Relaxed structures: Y4SeS2

In Y4SeS2, one S atom in 8 was replaced by P, Cl or Br. All runs used one cell of 28 atoms, in which the atoms and the lattice relaxed.

Y4SeS2 (R-3m), relaxed in r2SCAN+SOC:
{"group": "R-3m", "cell": {"a": 3.908, "c": 38.44}, "sites": [["S", "6c", 0, 0, 0.4204], ["Se", "3a", 0, 0, 0], ["Y", "6c", 0, 0, 0.1285], ["Y", "6c", 0, 0, 0.2853]]}

Y4SeS2 (R-3m), relaxed in HISS:
{"group": "R-3m", "cell": {"a": 3.898, "c": 38.284}, "sites": [["S", "6c", 0, 0, 0.42], ["Se", "3a", 0, 0, 0], ["Y", "6c", 0, 0, 0.1284], ["Y", "6c", 0, 0, 0.2853]]}

P substituting for S in Y4SeS2 (R-3m), 1 in 8, relaxed in r2SCAN:
{"group": "R3m", "cell": {"a": 7.829, "c": 38.518}, "sites": [["P", "3a", 0, 0, 0.079], ["S", "3a", 0, 0, 0.9203], ["S", "9b", 0.0001, 0.5, 0.9202], ["S", "9b", 0.0017, 0.5009, 0.0799], ["Se", "3a", 0, 0, 0.5002], ["Se", "9b", 0.0017, 0.5008, 0.5004], ["Y", "3a", 0, 0, 0.2146], ["Y", "3a", 0, 0, 0.3713], ["Y", "3a", 0, 0, 0.6284], ["Y", "3a", 0, 0, 0.7852], ["Y", "9b", 0.0003, 0.5001, 0.2147], ["Y", "9b", 0.0013, 0.5007, 0.3713], ["Y", "9b", 0.005, 0.5025, 0.7855], ["Y", "9b", 0.1669, 0.3339, 0.9617]]}

P substituting for S in Y4SeS2 (R-3m), 1 in 8, relaxed in PBEsol:
{"group": "R3m", "cell": {"a": 7.712, "c": 38.103}, "sites": [["P", "3a", 0, 0, 0.0787], ["S", "3a", 0, 0, 0.921], ["S", "9b", 0.0001, 0.5, 0.9208], ["S", "9b", 0.0012, 0.5006, 0.0792], ["Se", "3a", 0, 0, 0.5003], ["Se", "9b", 0.0015, 0.5007, 0.5003], ["Y", "3a", 0, 0, 0.2145], ["Y", "3a", 0, 0, 0.3716], ["Y", "3a", 0, 0, 0.6282], ["Y", "3a", 0, 0, 0.7853], ["Y", "9b", 0.0017, 0.5009, 0.3714], ["Y", "9b", 0.003, 0.5015, 0.7856], ["Y", "9b", 0.1667, 0.3334, 0.548], ["Y", "9b", 0.167, 0.334, 0.9615]]}

P substituting for S in Y4SeS2 (R-3m), 1 in 8, relaxed in r2SCAN+SOC:
{"group": "R3m", "cell": {"a": 7.829, "c": 38.515}, "sites": [["P", "3a", 0, 0, 0.921], ["S", "3a", 0, 0, 0.0797], ["S", "9b", 0.1667, 0.3334, 0.4131], ["S", "9b", 0.1675, 0.3351, 0.2535], ["Se", "3a", 0, 0, 0.4998], ["Se", "9b", 0.1675, 0.335, 0.8329], ["Y", "3a", 0, 0, 0.2148], ["Y", "3a", 0, 0, 0.3716], ["Y", "3a", 0, 0, 0.6286], ["Y", "3a", 0, 0, 0.7855], ["Y", "9b", 0.0006, 0.5003, 0.3717], ["Y", "9b", 0.1668, 0.3336, 0.1186], ["Y", "9b", 0.1674, 0.3348, 0.962], ["Y", "9b", 0.1692, 0.3384, 0.5479]]}

P substituting for S in Y4SeS2 (R-3m), 1 in 8, relaxed in HSE06:
{"group": "R3m", "cell": {"a": 7.809, "c": 38.345}, "sites": [["P", "3a", 0, 0, 0.079], ["S", "3a", 0, 0, 0.9203], ["S", "9b", 0.0001, 0.5001, 0.9202], ["S", "9b", 0.002, 0.501, 0.0799], ["Se", "3a", 0, 0, 0.5002], ["Se", "9b", 0.0019, 0.5009, 0.5004], ["Y", "3a", 0, 0, 0.2148], ["Y", "3a", 0, 0, 0.3716], ["Y", "3a", 0, 0, 0.6281], ["Y", "3a", 0, 0, 0.7849], ["Y", "9b", 0.0002, 0.5001, 0.215], ["Y", "9b", 0.0018, 0.5009, 0.3715], ["Y", "9b", 0.0051, 0.5025, 0.7853], ["Y", "9b", 0.1669, 0.3339, 0.9614]]}

P substituting for S in Y4SeS2 (R-3m), 1 in 8, relaxed in HISS:
{"group": "R3m", "cell": {"a": 7.813, "c": 38.346}, "sites": [["P", "3a", 0, 0, 0.9208], ["S", "3a", 0, 0, 0.0801], ["S", "9b", 0.1667, 0.3334, 0.4135], ["S", "9b", 0.1678, 0.3356, 0.253], ["Se", "3a", 0, 0, 0.4999], ["Se", "9b", 0.1676, 0.3353, 0.8329], ["Y", "3a", 0, 0, 0.2149], ["Y", "3a", 0, 0, 0.3717], ["Y", "3a", 0, 0, 0.6285], ["Y", "3a", 0, 0, 0.7854], ["Y", "9b", 0.0004, 0.5002, 0.3718], ["Y", "9b", 0.1668, 0.3336, 0.1185], ["Y", "9b", 0.1676, 0.3351, 0.9619], ["Y", "9b", 0.1696, 0.3392, 0.5479]]}

Cl substituting for S in Y4SeS2 (R-3m), 1 in 8, relaxed in r2SCAN:
{"group": "R3m", "cell": {"a": 7.822, "c": 38.432}, "sites": [["Cl", "3a", 0, 0, 0.4191], ["S", "3a", 0, 0, 0.579], ["S", "9b", 0.0016, 0.5008, 0.4207], ["S", "9b", 0.1669, 0.3339, 0.9132], ["Se", "3a", 0, 0, 0.9986], ["Se", "9b", 0.0014, 0.5007, 0.0005], ["Y", "3a", 0, 0, 0.128], ["Y", "3a", 0, 0, 0.2855], ["Y", "3a", 0, 0, 0.7147], ["Y", "3a", 0, 0, 0.8719], ["Y", "9b", 0.0017, 0.5008, 0.8712], ["Y", "9b", 0.0025, 0.5012, 0.2855], ["Y", "9b", 0.0157, 0.5079, 0.7136], ["Y", "9b", 0.1721, 0.3442, 0.4631]]}

Cl substituting for S in Y4SeS2 (R-3m), 1 in 8, relaxed in PBEsol:
{"group": "R3m", "cell": {"a": 7.705, "c": 37.991}, "sites": [["Cl", "3a", 0, 0, 0.0792], ["S", "3a", 0, 0, 0.9214], ["S", "9b", 0.0007, 0.5003, 0.9209], ["S", "9b", 0.1668, 0.3336, 0.4122], ["Se", "3a", 0, 0, 0.5008], ["Se", "9b", 0.1672, 0.3343, 0.833], ["Y", "3a", 0, 0, 0.2145], ["Y", "3a", 0, 0, 0.372], ["Y", "3a", 0, 0, 0.628], ["Y", "3a", 0, 0, 0.7854], ["Y", "9b", 0.0097, 0.5049, 0.3708], ["Y", "9b", 0.1673, 0.3345, 0.9619], ["Y", "9b", 0.1675, 0.335, 0.5478], ["Y", "9b", 0.1718, 0.3437, 0.1195]]}

Cl substituting for S in Y4SeS2 (R-3m), 1 in 8, relaxed in r2SCAN+SOC:
{"group": "R3m", "cell": {"a": 7.822, "c": 38.429}, "sites": [["Cl", "3a", 0, 0, 0.081], ["S", "3a", 0, 0, 0.921], ["S", "9b", 0.0006, 0.5003, 0.9202], ["S", "9b", 0.1675, 0.335, 0.4126], ["Se", "3a", 0, 0, 0.5014], ["Se", "9b", 0.1674, 0.3347, 0.8328], ["Y", "3a", 0, 0, 0.2145], ["Y", "3a", 0, 0, 0.372], ["Y", "3a", 0, 0, 0.6281], ["Y", "3a", 0, 0, 0.7853], ["Y", "9b", 0.0107, 0.5053, 0.3702], ["Y", "9b", 0.1675, 0.3349, 0.9621], ["Y", "9b", 0.1679, 0.3358, 0.5479], ["Y", "9b", 0.1745, 0.3491, 0.1197]]}

Cl substituting for S in Y4SeS2 (R-3m), 1 in 8, relaxed in HSE06:
{"group": "R3m", "cell": {"a": 7.803, "c": 38.277}, "sites": [["Cl", "3a", 0, 0, 0.9189], ["S", "3a", 0, 0, 0.079], ["S", "9b", 0.0016, 0.5008, 0.9206], ["S", "9b", 0.1669, 0.3338, 0.4132], ["Se", "3a", 0, 0, 0.4986], ["Se", "9b", 0.0014, 0.5007, 0.5005], ["Y", "3a", 0, 0, 0.2148], ["Y", "3a", 0, 0, 0.3721], ["Y", "3a", 0, 0, 0.6278], ["Y", "3a", 0, 0, 0.7853], ["Y", "9b", 0.002, 0.501, 0.3715], ["Y", "9b", 0.0025, 0.5013, 0.7853], ["Y", "9b", 0.0158, 0.5079, 0.2138], ["Y", "9b", 0.1724, 0.3447, 0.9629]]}

Cl substituting for S in Y4SeS2 (R-3m), 1 in 8, relaxed in HISS:
{"group": "R3m", "cell": {"a": 7.803, "c": 38.296}, "sites": [["Cl", "3a", 0, 0, 0.9184], ["S", "3a", 0, 0, 0.0794], ["S", "9b", 0.0022, 0.5011, 0.9203], ["S", "9b", 0.1669, 0.3338, 0.4135], ["Se", "3a", 0, 0, 0.4986], ["Se", "9b", 0.0016, 0.5008, 0.5005], ["Y", "3a", 0, 0, 0.2146], ["Y", "3a", 0, 0, 0.372], ["Y", "3a", 0, 0, 0.6279], ["Y", "3a", 0, 0, 0.7854], ["Y", "9b", 0.0015, 0.5007, 0.3713], ["Y", "9b", 0.0024, 0.5012, 0.7855], ["Y", "9b", 0.0162, 0.5081, 0.2136], ["Y", "9b", 0.1718, 0.3436, 0.9631]]}

Br substituting for S in Y4SeS2 (R-3m), 1 in 8, relaxed in r2SCAN:
{"group": "R3m", "cell": {"a": 7.847, "c": 38.548}, "sites": [["Br", "3a", 0, 0, 0.92], ["S", "3a", 0, 0, 0.0787], ["S", "9b", 0.002, 0.501, 0.9206], ["S", "9b", 0.1674, 0.3347, 0.4134], ["Se", "3a", 0, 0, 0.4971], ["Se", "9b", 0.0007, 0.5003, 0.5003], ["Y", "3a", 0, 0, 0.2146], ["Y", "3a", 0, 0, 0.3727], ["Y", "3a", 0, 0, 0.6276], ["Y", "3a", 0, 0, 0.7857], ["Y", "9b", 0.0034, 0.5017, 0.3714], ["Y", "9b", 0.0041, 0.5021, 0.7853], ["Y", "9b", 0.023, 0.5115, 0.2127], ["Y", "9b", 0.177, 0.3539, 0.9642]]}

Br substituting for S in Y4SeS2 (R-3m), 1 in 8, relaxed in PBEsol:
{"group": "R3m", "cell": {"a": 7.734, "c": 38.067}, "sites": [["Br", "3a", 0, 0, 0.0782], ["S", "3a", 0, 0, 0.9219], ["S", "9b", 0.0015, 0.5008, 0.9205], ["S", "9b", 0.1668, 0.3335, 0.4124], ["Se", "3a", 0, 0, 0.5022], ["Se", "9b", 0.1668, 0.3335, 0.8332], ["Y", "3a", 0, 0, 0.2143], ["Y", "3a", 0, 0, 0.3724], ["Y", "3a", 0, 0, 0.627], ["Y", "3a", 0, 0, 0.7854], ["Y", "9b", 0.021, 0.5105, 0.3697], ["Y", "9b", 0.1684, 0.3368, 0.9617], ["Y", "9b", 0.1684, 0.3368, 0.5481], ["Y", "9b", 0.175, 0.35, 0.1205]]}

Br substituting for S in Y4SeS2 (R-3m), 1 in 8, relaxed in r2SCAN+SOC:
{"group": "R3m", "cell": {"a": 7.847, "c": 38.553}, "sites": [["Br", "3a", 0, 0, 0.42], ["S", "3a", 0, 0, 0.5787], ["S", "9b", 0.002, 0.501, 0.4206], ["S", "9b", 0.1673, 0.3347, 0.9134], ["Se", "3a", 0, 0, 0.9971], ["Se", "9b", 0.0007, 0.5003, 0.0003], ["Y", "3a", 0, 0, 0.1276], ["Y", "3a", 0, 0, 0.2857], ["Y", "3a", 0, 0, 0.7146], ["Y", "3a", 0, 0, 0.8727], ["Y", "9b", 0.0034, 0.5017, 0.8714], ["Y", "9b", 0.004, 0.502, 0.2853], ["Y", "9b", 0.023, 0.5115, 0.7126], ["Y", "9b", 0.1769, 0.3538, 0.4642]]}

Br substituting for S in Y4SeS2 (R-3m), 1 in 8, relaxed in HSE06:
{"group": "R3m", "cell": {"a": 7.826, "c": 38.392}, "sites": [["Br", "3a", 0, 0, 0.0799], ["S", "3a", 0, 0, 0.9213], ["S", "9b", 0.0013, 0.5006, 0.9198], ["S", "9b", 0.1676, 0.3352, 0.4128], ["Se", "3a", 0, 0, 0.5028], ["Se", "9b", 0.167, 0.334, 0.833], ["Y", "3a", 0, 0, 0.2145], ["Y", "3a", 0, 0, 0.3726], ["Y", "3a", 0, 0, 0.6271], ["Y", "3a", 0, 0, 0.7853], ["Y", "9b", 0.0212, 0.5106, 0.3693], ["Y", "9b", 0.1686, 0.3372, 0.9617], ["Y", "9b", 0.1687, 0.3373, 0.5483], ["Y", "9b", 0.1777, 0.3554, 0.1205]]}

Br substituting for S in Y4SeS2 (R-3m), 1 in 8, relaxed in HISS:
{"group": "R3m", "cell": {"a": 7.825, "c": 38.429}, "sites": [["Br", "3a", 0, 0, 0.0804], ["S", "3a", 0, 0, 0.9208], ["S", "9b", 0.0012, 0.5006, 0.9195], ["S", "9b", 0.1679, 0.3357, 0.4131], ["Se", "3a", 0, 0, 0.5029], ["Se", "9b", 0.1671, 0.3342, 0.833], ["Y", "3a", 0, 0, 0.2144], ["Y", "3a", 0, 0, 0.3724], ["Y", "3a", 0, 0, 0.6274], ["Y", "3a", 0, 0, 0.7855], ["Y", "9b", 0.02, 0.51, 0.3691], ["Y", "9b", 0.1682, 0.3363, 0.9619], ["Y", "9b", 0.1685, 0.337, 0.548], ["Y", "9b", 0.1781, 0.3561, 0.1207]]}
